Computed properties of ZrNiGe2 (Immm)

This crystal was built from ZrTiGe2 (Pmm2; itself made from TiSi by substitution) by replacing Ti by Ta, then replacing Ta by Ni.

VASP relaxed the cell in PBE, with PBE PAW potentials (Ni, Ge_d, Zr_sv), a 500 eV cutoff, Gaussian smearing of 0.1 eV. A copy was also relaxed with the machine-learned potential PET-OMat-S.

Computing times, on virtual CPUs of a shared server
Method | k-points | One run
PBE (VASP) | 11×11×11 | 3.3 min on 2 CPUs
PET-OMat-S | n/a | under 1 s on 1 CPU
One run is the wall time to compute the 4-atom cell from scratch, at fixed geometry with those k-points, plus any analysis of its bands, orbitals and charges, which differs between methods.

The cell's proportions changed by 33% as it relaxed. A machine-learned potential finds that this structure, once disturbed, distorts and gains at least 132 meV per atom. The density of states is a broadened average over interpolated bands, and can be 20% or more from the value at the Fermi level itself. The properties listed below are for a state with no moment on Ni. The Fermi velocity is from interpolated bands, which at times puts it 10 to 20% too low.

Method | Formation energy (eV/atom) | Volume per atom (Å³) | Density of states at E_F (states/eV per atom) | Mean Fermi velocity (10⁵ m/s)
PBE | −0.298 | 17.17 | 0.56 | 4.2
PET-OMat-S | −0.298 | 16.99 | n/a | n/a

It has no band gap in PBE, and the states at the Fermi level are mainly Zr d and Ni d.

At 0 K, PET-OMat-S finds it unstable against strain.

The crystal is orthorhombic, Immm (No. 71), with a = 3.992 Å, b = 5.421 Å, c = 6.345 Å. Its sites are Ni 2c (0, 0, 1/2); Ge 4j (0, 1/2, 0.208); Zr 2a (0, 0, 0).